Relaxed structures: Al4N2SbP

One point defect at a time was put into Al4N2SbP: P-on-Sb antisite; Al vacancy (site 1 of 4). The perfect cell has 32 atoms. Its lattice was held, and the atoms relaxed.

Al4N2SbP (Pm), relaxed in PBE (Quantum ESPRESSO):
{"group": "Pm", "cell": {"a": 5.848, "b": 3.554, "c": 6.36, "beta": 91.01}, "sites": [["Al", "1a", 0.0606, 0, 0.4012], ["Al", "1a", 0.5466, 0, 0.6305], ["Al", "1b", 0.4213, 0.5, 0.2172], ["Al", "1b", 0.9759, 0.5, 0.7612], ["N", "1a", 0.382, 0, 0.3611], ["N", "1a", 0.8805, 0, 0.6476], ["P", "1b", 0.3836, 0.5, 0.8241], ["Sb", "1b", 0.8693, 0.5, 0.1571]]}

A neutral P-on-Sb antisite in Al4N2SbP (Pm), 32-atom cell, relaxed in PBE (Quantum ESPRESSO):
32
Lattice="0 6.3077 5.7923 0 -6.4111 5.9038 7.1084 0.0517 -5.848" pbc="T T T"
Sb 5.266 1.024 -0.762
N 3.51 -2.282 -0.671
Al 5.307 -1.531 -0.139
Al 3.488 2.596 0.369
N 3.518 -4.102 2.193
P 5.332 -1.157 2.247
P 5.331 5.202 2.191
P 1.777 -1.105 2.299
N 0.044 2.268 2.264
N 3.51 2.268 2.264
Al 5.338 1.359 2.436
Al 5.325 -5 2.492
Al 1.777 1.34 2.722
Al 0.009 -2.402 3.19
Al 3.545 -2.402 3.19
Al 3.537 3.994 3.165
Sb 1.777 -5.393 5.129
P 1.777 1.009 5.135
Sb 5.396 0.972 5.086
N 0.044 4.026 5.121
N 0.023 -2.241 5.157
N 3.531 -2.241 5.157
Al 1.777 -1.365 5.635
Al 5.356 -1.583 5.709
Al 1.777 4.815 5.707
Al 0.091 2.353 6.066
Al 3.463 2.353 6.066
Al 0.067 -3.815 6.272
N 0.036 2.206 7.986
P 1.777 -1.176 8.052
Al 1.777 1.283 8.328
Al 0.017 -2.417 9.069

A neutral Al vacancy (site 1 of 4) in Al4N2SbP (Pm), 32-atom cell, relaxed in PBE (Quantum ESPRESSO):
31
Lattice="0 6.3077 5.7923 0 -6.4111 5.9038 7.1084 0.0517 -5.848" pbc="T T T"
N 3.58 -2.234 -0.684
Sb 5.165 0.953 -0.737
Al 5.459 -1.603 -0.139
Al 3.468 2.59 0.377
P 5.293 5.23 2.119
P 1.816 -1.129 2.175
N 3.546 2.266 2.242
N 3.563 -4.094 2.298
P 5.353 -1.161 2.258
Al 5.408 -5.014 2.534
Al 1.7 1.345 2.478
Al 5.337 1.341 2.481
N 0 2.151 2.462
Al 0 -2.341 3.126
Al 3.545 -2.392 3.228
Al 3.564 3.968 3.172
N 0 -2.148 4.976
Sb 1.943 0.901 5.111
N 0 4.063 5.115
Sb 1.464 -5.25 5.208
N 3.528 -2.286 5.164
Sb 5.644 1.11 5.152
Al 1.787 4.859 5.597
Al 1.649 -1.654 5.709
Al 5.321 -1.5 5.652
Al 0 2.448 6.102
Al 3.641 2.539 6.225
N 0 2.225 7.987
P 1.756 -1.213 8.106
Al 1.771 1.289 8.329
Al 0 -2.536 9.067
